Relaxed structures: Zr2NbPd

One point defect at a time was put into Zr2NbPd: Zr-on-Pd antisite; Nb-on-Pd antisite. The perfect cell has 32 atoms. Its lattice was held, and the atoms relaxed.

Zr2NbPd (P4/mmm), relaxed in PBEsol:
{"group": "P4/mmm", "cell": {"a": 3.345, "c": 6.689}, "sites": [["Nb", "1c", 0.5, 0.5, 0], ["Pd", "1d", 0.5, 0.5, 0.5], ["Zr", "2g", 0, 0, 0.2509]]}

A neutral Zr-on-Pd antisite in Zr2NbPd (P4/mmm), 32-atom cell, relaxed in r2SCAN:
{"group": "I4/mmm", "cell": {"a": 9.536, "c": 13.608}, "sites": [["Nb", "4d", 0, 0.5, 0.25], ["Nb", "4e", 0, 0, 0.2381], ["Nb", "8f", 0.25, 0.25, 0.25], ["Pd", "2b", 0, 0, 0.5], ["Pd", "4c", 0, 0.5, 0], ["Pd", "8h", 0.2475, 0.2475, 0], ["Zr", "2a", 0, 0, 0], ["Zr", "16n", 0, 0.2456, 0.3752], ["Zr", "16n", 0, 0.2591, 0.1249]]}

A neutral Zr-on-Pd antisite in Zr2NbPd (P4/mmm), 32-atom cell, relaxed in PBEsol:
{"group": "I4/mmm", "cell": {"a": 9.462, "c": 13.377}, "sites": [["Nb", "4d", 0, 0.5, 0.25], ["Nb", "4e", 0, 0, 0.2398], ["Nb", "8f", 0.25, 0.25, 0.25], ["Pd", "2b", 0, 0, 0.5], ["Pd", "4c", 0, 0.5, 0], ["Pd", "8h", 0.2473, 0.2473, 0], ["Zr", "2a", 0, 0, 0], ["Zr", "16n", 0, 0.2461, 0.3755], ["Zr", "16n", 0, 0.2582, 0.1254]]}

A neutral Nb-on-Pd antisite in Zr2NbPd (P4/mmm), 32-atom cell, relaxed in r2SCAN:
{"group": "I4/mmm", "cell": {"a": 9.536, "c": 13.608}, "sites": [["Nb", "2a", 0, 0, 0], ["Nb", "4d", 0, 0.5, 0.25], ["Nb", "4e", 0, 0, 0.2394], ["Nb", "8f", 0.25, 0.25, 0.25], ["Pd", "2b", 0, 0, 0.5], ["Pd", "4c", 0, 0.5, 0], ["Pd", "8h", 0.2475, 0.2475, 0], ["Zr", "16n", 0, 0.2464, 0.3756], ["Zr", "16n", 0, 0.2547, 0.1231]]}

A neutral Nb-on-Pd antisite in Zr2NbPd (P4/mmm), 32-atom cell, relaxed in PBEsol:
{"group": "I4/mmm", "cell": {"a": 9.462, "c": 13.377}, "sites": [["Nb", "2a", 0, 0, 0], ["Nb", "4d", 0, 0.5, 0.25], ["Nb", "4e", 0, 0, 0.2418], ["Nb", "8f", 0.25, 0.25, 0.25], ["Pd", "2b", 0, 0, 0.5], ["Pd", "4c", 0, 0.5, 0], ["Pd", "8h", 0.247, 0.247, 0], ["Zr", "16n", 0, 0.247, 0.376], ["Zr", "16n", 0, 0.254, 0.1237]]}
